Crystal record: Cd2Zn6S6TeSe (Pm)

Cd2Zn6S6TeSe was modelled from CdZn3S3Se (R3m; itself made from ZnS by substitution) by replacing 50% of the Se by Te in an ordered pattern.

Method
We optimised the atoms and lattice with plane-wave PBEsol in VASP, keeping the symmetry. We then ran the hybrid HSE06@PBE (GPAW) on the result. For comparison we relaxed it with the machine-learned potential PET-OMat-S.

Computing times, on virtual CPUs of a shared server
Method | k-points | One run
PBEsol (VASP) | 7×4×2 | not given
GLLB-SC (GPAW) | 7×4×2 | 93 s on 8 CPUs
HSE06@PBE (GPAW) | 4×2×1 | 4.6 min on 4 CPUs
PET-OMat-S | n/a | under 1 s on 1 CPU
One run is the wall time to compute the 16-atom cell from scratch, at fixed geometry with those k-points, plus any analysis of its bands, orbitals and charges, which differs between methods.

Spin-orbit coupling is left out of the properties listed below, though the crystal holds Te. The formation energy's elemental references include the S8 molecule.

Structure
The crystal is monoclinic (Pm). Its primitive cell in POSCAR format:
Cd2Zn6S6TeSe
1.0
-1.9772 -3.4247 0
-5.9243 3.4204 -0.0027
1.9703 -1.1376 -13.0247
S Zn Te Se Cd
6 6 1 1 2
Direct
0.5 0.1415 0.9206
0 0.6406 0.9255
0 0.8953 0.6929
0.5 0.4008 0.6914
0 0.0667 0.19
0.5 0.5618 0.1944
0.5 0.9138 0.24
0 0.4169 0.2504
0.5 0.0824 0.7424
0 0.5819 0.7477
0 0.8234 0.5157
0.5 0.351 0.5133
0.5 0.9803 0.4386
0 0.4778 0.4401
0 0.0016 0.9967
0.5 0.4976 0.0009

Properties
Method | Band gap (eV) | Formation energy (eV/atom) | Volume per atom (Å³) | Bulk modulus (GPa)
PBEsol | 0.55 | −0.653 | 22.02 | n/a
HSE06@PBE | 1.50 | n/a | n/a | n/a
PET-OMat-S | n/a | −0.678 | 23.21 | 57

In PBEsol the gap is direct in this ordered cell; the conduction edge is mainly Zn s and S s. The force field Stillinger-Weber disagrees on the bulk modulus, giving 83 GPa. Local-orbital BLYP+D3 in the program SIESTA disagrees on the formation energy, giving −0.848 eV/atom.

Stability
At 0 K, PET-OMat-S finds no imaginary vibration in a supercell of 64 atoms.